Trigonal VNbCO from first principles

This crystal was built from VNbCN (R3m; itself made from NbN by substitution) by replacing N by O.

Structure relaxed by PBE in the program VASP. Relaxed separately: the machine-learned potential PET-OMAD-S.

Computing times, on virtual CPUs of a shared server
Method | k-points | One run
PBE (VASP) | 14×14×14 | 2.5 min on 1 CPU
r2SCAN (VASP) | 14×14×14 | 3.3 min on 2 CPUs
PET-OMAD-S | n/a | under 1 s on 1 CPU
One run is the wall time to compute the 4-atom cell from scratch, at fixed geometry with those k-points, plus any analysis of its bands, orbitals and charges, which differs between methods.

The density of states is a broadened average over interpolated bands, and can be 20% or more from the value at the Fermi level itself. The formation energy's elemental references include diamond-cubic C. The Fermi velocity is from interpolated bands, which at times puts it 10 to 20% too low.

The crystal is trigonal, R3m (No. 160, hexagonal axes), with a = 3.071 Å, c = 15.529 Å. Its sites are C 3a (0, 0, 0.4931); O 3a (0, 0, 0.9971); V 3a (0, 0, 0.7683); Nb 3a (0, 0, 0.2415).

Property | PBE | PET-OMAD-S
Formation energy (eV/atom) | −1.212 | n/a
Volume per atom (Å³) | 10.57 | 10.06
Bulk modulus (GPa) | n/a | 224
Density of states at E_F (states/eV per atom) | 0.45 | n/a
Highest phonon at Γ (cm⁻¹) | 720 | 740
Mean Fermi velocity (10⁵ m/s) | 4.3 | n/a

It has no band gap in PBE, and the states at the Fermi level are mainly V d.

At 0 K, PBE finds no imaginary vibration at the zone centre.